Relaxed structures: B4N3P

In B4N3P, every B atom was replaced by Al or Ga. Each began in the structure of B4N3P, and the atoms and the lattice relaxed within its symmetry.

Al4N3P (P-6m2), unstable to distortion according to a learned potential, relaxed in PBE+D3(BJ) (VASP):
{"group": "P-6m2", "cell": {"a": 3.38, "c": 13.894}, "sites": [["Al", "1e", "2/3", "1/3", 0], ["Al", "1f", "2/3", "1/3", 0.5], ["Al", "2i", "2/3", "1/3", 0.2497], ["N", "1b", 0, 0, 0.5], ["N", "2h", "1/3", "2/3", 0.2499], ["P", "1a", 0, 0, 0]]}

Ga4N3P (P-6m2), unstable to distortion according to a learned potential, relaxed in PBE+D3(BJ) (VASP):
{"group": "P-6m2", "cell": {"a": 3.426, "c": 13.832}, "sites": [["Ga", "1e", "2/3", "1/3", 0], ["Ga", "1f", "2/3", "1/3", 0.5], ["Ga", "2i", "2/3", "1/3", 0.2521], ["N", "1b", 0, 0, 0.5], ["N", "2h", "1/3", "2/3", 0.2521], ["P", "1a", 0, 0, 0]]}
